Relaxed structures: FePt4Pd

Films of FePt4Pd with (110) faces were cut to different thicknesses. Each has the bulk's composition, and bare surfaces. The in-plane lattice was held at the bulk's, and all atoms relaxed.

FePt4Pd (P4/mmm), spin-polarized, relaxed in r2SCAN (doubtful):
{"group": "P4/mmm", "cell": {"a": 2.739, "c": 11.816}, "sites": [["Fe", "1a", 0, 0, 0], ["Pd", "1d", 0.5, 0.5, 0.5], ["Pt", "2g", 0, 0, 0.3299], ["Pt", "2h", 0.5, 0.5, 0.1537]]}

The (110) surface of FePt4Pd (P4/mmm), 3.9 Å film, spin-polarized, relaxed in PBEsol:
12
Lattice="11.6486 0 0 0 3.8513 0 0 0 14.9261" pbc="T T F"
Pd 5.824 0 6.489
Pt 1.814 0 6.554
Pt 9.835 0 6.554
Fe 0 1.926 6.556
Pt 3.841 1.926 6.56
Pt 7.807 1.926 6.56
Fe 0 0 8.37
Pt 3.841 0 8.366
Pt 7.807 0 8.366
Pt 1.814 1.926 8.372
Pd 5.824 1.926 8.438
Pt 9.835 1.926 8.372

The (110) surface of FePt4Pd (P4/mmm), 3.9 Å film, spin-polarized, relaxed in r2SCAN (doubtful):
12
Lattice="11.8156 0 0 0 3.8742 0 0 0 14.9261" pbc="T T F"
Fe 0 1.937 6.372
Pt 1.721 0 6.548
Pd 5.908 0 6.536
Pt 10.095 0 6.548
Pt 3.817 1.937 6.576
Pt 7.999 1.937 6.576
Pt 3.817 0 8.351
Pt 7.999 0 8.351
Pt 1.721 1.937 8.378
Pd 5.908 1.937 8.39
Pt 10.095 1.937 8.378
Fe 0 0 8.554

The (110) surface of FePt4Pd (P4/mmm), 5.8 Å film, spin-polarized, relaxed in PBEsol:
18
Lattice="11.6486 0 0 0 3.8513 0 0 0 16.8523" pbc="T T F"
Pd 5.824 0 6.437
Pt 1.837 0 6.581
Pt 9.811 0 6.581
Fe 0 1.926 6.552
Pt 3.824 1.926 6.573
Pt 7.824 1.926 6.573
Fe 0 0 8.426
Pt 3.889 0 8.426
Pt 7.76 0 8.426
Pt 1.741 1.926 8.426
Pd 5.824 1.926 8.426
Pt 9.908 1.926 8.426
Pt 1.837 0 10.271
Pt 9.811 0 10.271
Fe 0 1.926 10.3
Pt 3.824 1.926 10.279
Pt 7.824 1.926 10.279
Pd 5.824 0 10.416

The (110) surface of FePt4Pd (P4/mmm), 5.8 Å film, spin-polarized, relaxed in r2SCAN:
18
Lattice="11.8156 0 0 0 3.8742 0 0 0 16.8523" pbc="T T F"
Pd 5.908 0 6.426
Fe 0 1.937 6.477
Pt 1.86 0 6.574
Pt 9.955 0 6.574
Pt 3.869 1.937 6.58
Pt 7.946 1.937 6.58
Fe 0 0 8.426
Pt 3.94 0 8.426
Pt 7.875 0 8.426
Pt 1.735 1.937 8.426
Pd 5.908 1.937 8.426
Pt 10.081 1.937 8.426
Pt 1.86 0 10.278
Pt 9.955 0 10.278
Pt 3.869 1.937 10.273
Pt 7.946 1.937 10.273
Pd 5.908 0 10.426
Fe 0 1.937 10.376

The (110) surface of FePt4Pd (P4/mmm), 7.7 Å film, spin-polarized, relaxed in PBEsol:
24
Lattice="11.6486 0 0 0 3.8513 0 0 0 18.7784" pbc="T T F"
Pd 5.824 0 6.421
Pt 1.831 0 6.59
Pt 9.818 0 6.59
Fe 0 1.926 6.582
Pt 3.828 1.926 6.555
Pt 7.821 1.926 6.555
Fe 0 0 8.433
Pt 3.877 0 8.435
Pt 7.771 0 8.435
Pt 1.776 1.926 8.443
Pd 5.824 1.926 8.388
Pt 9.873 1.926 8.443
Pt 1.776 0 10.335
Pt 9.873 0 10.335
Fe 0 1.926 10.346
Pt 3.877 1.926 10.343
Pt 7.771 1.926 10.343
Pd 5.824 0 10.39
Fe 0 0 12.196
Pt 3.828 0 12.223
Pt 7.821 0 12.223
Pt 1.831 1.926 12.188
Pt 9.818 1.926 12.188
Pd 5.824 1.926 12.358

The (110) surface of FePt4Pd (P4/mmm), 7.7 Å film, spin-polarized, relaxed in r2SCAN:
24
Lattice="11.8156 0 0 0 3.8742 0 0 0 18.7784" pbc="T T F"
Pd 5.908 0 6.405
Fe 0 1.937 6.497
Pt 1.851 0 6.57
Pt 9.964 0 6.57
Pt 3.879 1.937 6.555
Pt 7.936 1.937 6.555
Fe 0 0 8.44
Pt 3.925 0 8.435
Pt 7.891 0 8.435
Pt 1.784 1.937 8.431
Pd 5.908 1.937 8.389
Pt 10.032 1.937 8.431
Pt 1.784 0 10.348
Pt 10.032 0 10.348
Fe 0 1.937 10.339
Pt 3.925 1.937 10.343
Pt 7.891 1.937 10.343
Pd 5.908 0 10.389
Pt 3.879 0 12.223
Pt 7.936 0 12.223
Pt 1.851 1.937 12.209
Pt 9.964 1.937 12.209
Fe 0 0 12.281
Pd 5.908 1.937 12.374
